Relaxed structures: NaNdSe2

In NaNdSe2, every Nd atom was replaced by Pr. Each began in the structure of NaNdSe2, and the atoms and the lattice relaxed within its symmetry.

NaNdSe2 (R-3m), spin-polarized, relaxed in GAM (VASP):
{"group": "R-3m", "cell": {"a": 4.407, "c": 21.342}, "sites": [["Na", "3a", 0, 0, 0], ["Nd", "3b", 0, 0, 0.5], ["Se", "6c", 0, 0, 0.2446]]}

NaPrSe2 (R-3m), spin-polarized, relaxed in PBEsol (VASP):
{"group": "R-3m", "cell": {"a": 4.218, "c": 20.584}, "sites": [["Na", "3a", 0, 0, 0], ["Pr", "3b", 0, 0, 0.5], ["Se", "6c", 0, 0, 0.2451]]}

NaPrSe2 (R-3m), spin-polarized, relaxed in GAM (VASP):
{"group": "R-3m", "cell": {"a": 4.417, "c": 21.289}, "sites": [["Na", "3a", 0, 0, 0], ["Pr", "3b", 0, 0, 0.5], ["Se", "6c", 0, 0, 0.2442]]}

NaPrSe2 (R-3m), spin-polarized, relaxed in r2SCAN (our DFT code):
{"group": "R-3m", "cell": {"a": 4.305, "c": 20.589}, "sites": [["Na", "3a", 0, 0, 0], ["Pr", "3b", 0, 0, 0.5], ["Se", "6c", 0, 0, 0.2452]]}
